Relaxed structures: AgIn

One point defect at a time was put into AgIn: In-on-Ag antisite; In vacancy (site 1 of 2); Ag-on-In antisite (site 1 of 2). The perfect cell has 36 atoms. Its lattice was held, and the atoms relaxed.

AgIn (P6/mmm), relaxed in r2SCAN:
{"group": "P6/mmm", "cell": {"a": 5.739, "c": 4.797}, "sites": [["Ag", "3f", 0, 0.5, 0], ["In", "1a", 0, 0, 0], ["In", "2d", "1/3", "2/3", 0.5]]}

AgIn (P6/mmm), relaxed in PBEsol:
{"group": "P6/mmm", "cell": {"a": 5.689, "c": 4.746}, "sites": [["Ag", "3f", 0, 0.5, 0], ["In", "1a", 0, 0, 0], ["In", "2d", "1/3", "2/3", 0.5]]}

AgIn (P6/mmm), relaxed in r2SCAN+D3(BJ)-ATM:
{"group": "P6/mmm", "cell": {"a": 5.714, "c": 4.769}, "sites": [["Ag", "3f", 0, 0.5, 0], ["In", "1a", 0, 0, 0], ["In", "2d", "1/3", "2/3", 0.5]]}

A neutral In-on-Ag antisite in AgIn (P6/mmm), 36-atom cell, relaxed in r2SCAN:
{"group": "Cmmm", "cell": {"a": 9.941, "b": 17.218, "c": 9.595}, "sites": [["Ag", "2d", 0, 0, 0.5], ["Ag", "4e", 0.25, 0.25, 0], ["Ag", "4f", 0.25, 0.25, 0.5], ["Ag", "4i", 0, 0.3354, 0], ["Ag", "4j", 0, 0.3327, 0.5], ["Ag", "8p", 0.2499, 0.0838, 0], ["Ag", "8q", 0.2491, 0.4155, 0.5], ["In", "2a", 0, 0, 0], ["In", "2b", 0, 0.5, 0], ["In", "2c", 0, 0.5, 0.5], ["In", "4i", 0, 0.1724, 0], ["In", "4j", 0, 0.1663, 0.5], ["In", "8o", 0.1775, 0, 0.2563], ["In", "16r", 0.1658, 0.3325, 0.2503]]}

A neutral In-on-Ag antisite in AgIn (P6/mmm), 36-atom cell, relaxed in PBEsol:
{"group": "Cmmm", "cell": {"a": 9.854, "b": 17.067, "c": 9.491}, "sites": [["Ag", "2c", 0, 0.5, 0.5], ["Ag", "4e", 0.25, 0.25, 0], ["Ag", "4f", 0.25, 0.25, 0.5], ["Ag", "4i", 0, 0.1645, 0], ["Ag", "4j", 0, 0.1673, 0.5], ["Ag", "8p", 0.2496, 0.4161, 0], ["Ag", "8q", 0.2491, 0.0845, 0.5], ["In", "2a", 0, 0, 0], ["In", "2b", 0, 0.5, 0], ["In", "2d", 0, 0, 0.5], ["In", "4i", 0, 0.3275, 0], ["In", "4j", 0, 0.3337, 0.5], ["In", "8o", 0.1776, 0.5, 0.2563], ["In", "16r", 0.1658, 0.1676, 0.2503]]}

A neutral In vacancy (site 1 of 2) in AgIn (P6/mmm), 36-atom cell, relaxed in r2SCAN:
{"group": "P6/mmm", "cell": {"a": 9.941, "c": 9.595}, "sites": [["Ag", "3f", 0, 0.5, 0], ["Ag", "3g", 0, 0.5, 0.5], ["Ag", "6l", 0.1651, 0.3302, 0], ["Ag", "6m", 0.1666, 0.3333, 0.5], ["In", "1b", 0, 0, 0.5], ["In", "2c", "1/3", "2/3", 0], ["In", "2d", "1/3", "2/3", 0.5], ["In", "12n", 0, 0.3305, 0.248]]}

A neutral In vacancy (site 1 of 2) in AgIn (P6/mmm), 36-atom cell, relaxed in PBEsol:
{"group": "P6/mmm", "cell": {"a": 9.854, "c": 9.491}, "sites": [["Ag", "3f", 0, 0.5, 0], ["Ag", "3g", 0, 0.5, 0.5], ["Ag", "6l", 0.165, 0.3299, 0], ["Ag", "6m", 0.1666, 0.3332, 0.5], ["In", "1b", 0, 0, 0.5], ["In", "2c", "1/3", "2/3", 0], ["In", "2d", "1/3", "2/3", 0.5], ["In", "12n", 0, 0.3309, 0.2481]]}

A neutral Ag-on-In antisite (site 1 of 2) in AgIn (P6/mmm), 36-atom cell, relaxed in r2SCAN:
{"group": "P6/mmm", "cell": {"a": 9.941, "c": 9.595}, "sites": [["Ag", "1a", 0, 0, 0], ["Ag", "3f", 0, 0.5, 0], ["Ag", "3g", 0, 0.5, 0.5], ["Ag", "6l", 0.1657, 0.3314, 0], ["Ag", "6m", 0.1667, 0.3334, 0.5], ["In", "1b", 0, 0, 0.5], ["In", "2c", "1/3", "2/3", 0], ["In", "2d", "1/3", "2/3", 0.5], ["In", "12n", 0, 0.3311, 0.2489]]}

A neutral Ag-on-In antisite (site 1 of 2) in AgIn (P6/mmm), 36-atom cell, relaxed in PBEsol:
{"group": "P6/mmm", "cell": {"a": 9.854, "c": 9.491}, "sites": [["Ag", "1a", 0, 0, 0], ["Ag", "3f", 0, 0.5, 0], ["Ag", "3g", 0, 0.5, 0.5], ["Ag", "6l", 0.1656, 0.3313, 0], ["Ag", "6m", 0.1667, 0.3335, 0.5], ["In", "1b", 0, 0, 0.5], ["In", "2c", "1/3", "2/3", 0], ["In", "2d", "1/3", "2/3", 0.5], ["In", "12n", 0, 0.3312, 0.2488]]}

A neutral Ag-on-In antisite (site 1 of 2) in AgIn (P6/mmm), 36-atom cell, relaxed in r2SCAN+D3(BJ)-ATM:
{"group": "P6/mmm", "cell": {"a": 9.896, "c": 9.537}, "sites": [["Ag", "1a", 0, 0, 0], ["Ag", "3f", 0, 0.5, 0], ["Ag", "3g", 0, 0.5, 0.5], ["Ag", "6l", 0.1658, 0.3315, 0], ["Ag", "6m", 0.1667, 0.3335, 0.5], ["In", "1b", 0, 0, 0.5], ["In", "2c", "1/3", "2/3", 0], ["In", "2d", "1/3", "2/3", 0.5], ["In", "12n", 0, 0.3311, 0.2489]]}
